Relaxed structures: MnAu2

In MnAu2, every Mn atom was replaced by Sc, Zr or Hf. Each began in the structure of MnAu2, and the atoms and the lattice relaxed within its symmetry.

MnAu2 (I4/mmm), spin-polarized, relaxed in PBEsol (SIESTA):
{"group": "I4/mmm", "cell": {"a": 3.309, "c": 8.864}, "sites": [["Au", "4e", 0, 0, 0.3407], ["Mn", "2a", 0, 0, 0]]}

ScAu2 (I4/mmm), relaxed in PBEsol (SIESTA):
{"group": "I4/mmm", "cell": {"a": 3.481, "c": 8.789}, "sites": [["Au", "4e", 0, 0, 0.3368], ["Sc", "2a", 0, 0, 0]]}

ZrAu2 (I4/mmm), relaxed in PBE (our DFT code):
{"group": "I4/mmm", "cell": {"a": 3.595, "c": 8.852}, "sites": [["Au", "4e", 0, 0, 0.332], ["Zr", "2a", 0, 0, 0]]}

ZrAu2 (I4/mmm), relaxed in PBEsol (SIESTA):
{"group": "I4/mmm", "cell": {"a": 3.523, "c": 8.81}, "sites": [["Au", "4e", 0, 0, 0.3319], ["Zr", "2a", 0, 0, 0]]}

HfAu2 (I4/mmm), relaxed in PBE (our DFT code):
{"group": "I4/mmm", "cell": {"a": 3.578, "c": 8.791}, "sites": [["Au", "4e", 0, 0, 0.3327], ["Hf", "2a", 0, 0, 0]]}

HfAu2 (I4/mmm), relaxed in PBEsol (SIESTA):
{"group": "I4/mmm", "cell": {"a": 3.505, "c": 8.752}, "sites": [["Au", "4e", 0, 0, 0.3326], ["Hf", "2a", 0, 0, 0]]}
